Relaxed structures: MoPt

The outermost plane of Mo on both faces of a (100) film of MoPt was replaced by Ti, Fe or Ni. The film has 8 atoms in its cell. They relaxed, at the in-plane lattice that an earlier step gave it.

A (100) film of MoPt, about 9 Å thick ({0001} on the underlying hexagonal axes), relaxed in PBE (Quantum ESPRESSO):
8
Lattice="2.7492 0 0 0 4.9675 0 0 0 19.7527" pbc="T T F"
Pt 1.375 3.366 6.506
Mo 0 0.792 6.586
Mo 0 4.141 8.673
Pt 1.375 1.653 8.776
Pt 1.375 3.314 10.977
Mo 0 0.827 11.08
Pt 1.375 1.601 13.247
Mo 0 4.175 13.167

A (100) film of MoPt, about 9 Å thick ({0001} on the underlying hexagonal axes), with Ti for the outermost Mo, relaxed in PBE (Quantum ESPRESSO):
8
Lattice="2.7492 0 0 0 4.9675 0 0 0 19.7484" pbc="T T F"
Ti 0 1.027 6.489
Pt 1.375 3.613 6.511
Pt 1.375 1.687 8.729
Mo 0 4.158 8.791
Mo 0 0.81 10.958
Pt 1.375 3.28 11.019
Pt 1.375 1.354 13.237
Ti 0 3.94 13.259

A (100) film of MoPt, about 9 Å thick ({0001} on the underlying hexagonal axes), with Fe for the outermost Mo, spin-polarized, relaxed in PBE (Quantum ESPRESSO):
8
Lattice="2.7492 0 0 0 4.9675 0 0 0 19.7484" pbc="T T F"
Pt 1.375 3.441 6.56
Fe 0 0.816 6.655
Mo 0 4.149 8.747
Pt 1.375 1.643 8.783
Mo 0 0.819 11.001
Pt 1.375 3.325 10.966
Fe 0 4.151 13.094
Pt 1.375 1.527 13.188

A (100) film of MoPt, about 9 Å thick ({0001} on the underlying hexagonal axes), with Ni for the outermost Mo, spin-polarized, relaxed in PBE (Quantum ESPRESSO):
8
Lattice="2.7492 0 0 0 4.9675 0 0 0 19.7484" pbc="T T F"
Pt 1.375 3.337 6.593
Ni 0 0.684 6.686
Mo 0 4.15 8.72
Pt 1.375 1.607 8.831
Pt 1.375 3.361 10.917
Mo 0 0.818 11.028
Ni 0 4.283 13.062
Pt 1.375 1.63 13.155
